Orthorhombic Ta2SiGe from first principles

This crystal was modelled from TiSi (Pnma) by making a 1 + 1 superlattice of Si and Ge (010) planes, then replacing Ti by Ta.

Structure relaxed by PBEsol in the program GPAW. Relaxed separately: the machine-learned potential PET-OMat-S and r2SCAN (VASP).

Computing times, on virtual CPUs of a shared Intel Xeon server
Method | k-points | One run
PBEsol (GPAW) | 10×8×6 | 3.4 min on 6 CPUs
r2SCAN (VASP) | 10×8×6 | not given
PET-OMat-S | n/a | under 1 s on 1 CPU
One run is the wall time to compute the 8-atom cell from scratch, at fixed geometry with those k-points, plus any analysis of its bands, orbitals and charges, which differs between methods.

A machine-learned potential finds that this structure, once disturbed, distorts and gains at least 18 meV per atom. The density of states is a broadened average over interpolated bands, and can be 20% or more from the value at the Fermi level itself.

Method | Formation energy (eV/atom) | Volume per atom (Å³) | Bulk modulus (GPa) | Density of states at E_F (states/eV per atom)
PBEsol | −0.275 | 15.81 | n/a | 0.72
PET-OMat-S | −0.222 | 16.14 | 186 | n/a
r2SCAN | −0.205 | 15.89 | n/a | 0.59

It has no band gap in PBEsol, and the states at the Fermi level are mainly Ta d.

At 0 K, PET-OMat-S finds it unstable, with imaginary vibration in a supercell of 64 atoms (down to 75i cm⁻¹).

The crystal is orthorhombic, Pmc21 (No. 26), with a = 4.099 Å, b = 4.956 Å, c = 6.224 Å. Its sites are Ge 2a (0, 0.097, 0.955); Si 2b (1/2, 0.396, 0.045); Ta 2a (0, 0.396, 0.321), 2b (1/2, 0.112, 0.678).